Crystal record: Cs2Rb2Au2AsP (Pm)

This crystal was modelled from CsRbAuP (Ama2) by replacing 50% of the P by As in an ordered pattern.

We optimised the atoms and lattice with plane-wave r2SCAN in our DFT code, keeping the symmetry. We then ran the hybrid HSE06 (VASP) on the result. For comparison we relaxed it with PBEsol (our DFT code) and the machine-learned potential PET-MAD-S 1.6.

Computing times, on virtual CPUs of a shared AMD EPYC server
Method | k-points | One run
r2SCAN (our DFT code) | 4×4×4 | 88 s on 1 CPU
PBEsol (our DFT code) | 4×4×4 | 56 s on 1 CPU
rSCAN (GPAW) | 4×4×4 | not given
HSE06 (VASP) | 2×2×2 | not given
DSH (our DFT code) | 2×2×2 | 59 s on 1 CPU
PET-MAD-S 1.6 | n/a | under 1 s on 1 CPU
One run is the wall time to compute the 8-atom cell from scratch, at fixed geometry with those k-points, plus any analysis of its bands, orbitals and charges, which differs between methods. One run of DSH (our DFT code) leaves out the run for its permittivity.

The formation energy's elemental references include orthorhombic P.

The crystal is monoclinic (Pm). Its primitive cell in fractional coordinates:
a, b, c = 6.653, 6.561, 6.638 Å; α, β, γ = 71.37°, 90°, 90°
As 0.25 0.1003 0.5689
P 0.75 0.564 0.0986
Rb 0.25 0.5054 0.819
Rb 0.75 0.8072 0.504
Cs 0.25 0.8475 0.1542
Cs 0.75 0.1474 0.8472
Au 0.994 0.33 0.3199
Au 0.506 0.33 0.3199

Property | r2SCAN | HSE06 | PBEsol | PET-MAD-S 1.6
Band gap (eV) | 1.26 | 1.64 | 0.93 | n/a
Formation energy (eV/atom) | −0.591 | n/a | −0.461 | −0.581
Volume per atom (Å³) | 34.32 | n/a | 32.78 | 34.30
Bulk modulus (GPa) | n/a | n/a | 19 | 20
Harmonic-mean hole mass (m_e) | 1.47 | n/a | 1.53 | n/a
Shear modulus (GPa) | n/a | n/a | 7 | 9
Debye temperature from elasticity (K) | n/a | n/a | 112 | 126

In r2SCAN the gap is direct. The hybrid DSH in our DFT code disagrees on the band gap, giving 2.08 eV.

At 0 K, r2SCAN finds no imaginary vibration at the zone centre.